Relaxed structures: AlGaO3

In AlGaO3, a fraction x of the Al atoms was replaced by In. Every composition used one cell of 10 atoms with 2 of these sites, and the atoms and the lattice relaxed.

AlGaO3 (C2/m), relaxed in TPSS (VASP):
{"group": "C2/m", "cell": {"a": 12.159, "b": 3.012, "c": 5.735, "beta": 103.44}, "sites": [["Al", "4i", 0.0893, 0, 0.7936], ["Ga", "4i", 0.1563, 0.5, 0.3131], ["O", "4i", 0.0101, 0.5, 0.746], ["O", "4i", 0.1598, 0, 0.1003], ["O", "4i", 0.1715, 0, 0.5692]]}

AlInGa2O6 (Cm), relaxed in PBE (VASP):
{"group": "Cm", "cell": {"a": 12.517, "b": 3.131, "c": 6.069, "beta": 103.66}, "sites": [["Al", "2a", 0.4088, 0.5, 0.204], ["Ga", "2a", 0.1616, 0.5, 0.3239], ["Ga", "2a", 0.3402, 0, 0.6854], ["In", "2a", 0.0939, 0, 0.8075], ["O", "2a", 0.1687, 0, 0.1376], ["O", "2a", 0.1797, 0, 0.5569], ["O", "2a", 0.3296, 0.5, 0.4256], ["O", "2a", 0.3373, 0.5, 0.9006], ["O", "2a", 0.4882, 0, 0.2413], ["O", "2a", 0.4922, 0, 0.7173]]}

InGaO3 (C2/m), unstable to distortion according to a learned potential, relaxed in PBE (VASP):
{"group": "C2/m", "cell": {"a": 11.366, "b": 3.197, "c": 6.874, "beta": 104.88}, "sites": [["Ga", "4i", 0.1563, 0.5, 0.3505], ["In", "4i", 0.1297, 0, 0.8328], ["O", "4i", 0.0072, 0.5, 0.787], ["O", "4i", 0.161, 0, 0.5272], ["O", "4i", 0.2118, 0, 0.1545]]}

InGaO3 (C2/m), unstable to distortion according to a learned potential, relaxed in TPSS (VASP):
{"group": "C2/m", "cell": {"a": 11.267, "b": 3.17, "c": 6.832, "beta": 104.15}, "sites": [["Ga", "4i", 0.1567, 0.5, 0.3528], ["In", "4i", 0.1298, 0, 0.8356], ["O", "4i", 0.0054, 0.5, 0.7887], ["O", "4i", 0.1605, 0, 0.5278], ["O", "4i", 0.2136, 0, 0.157]]}
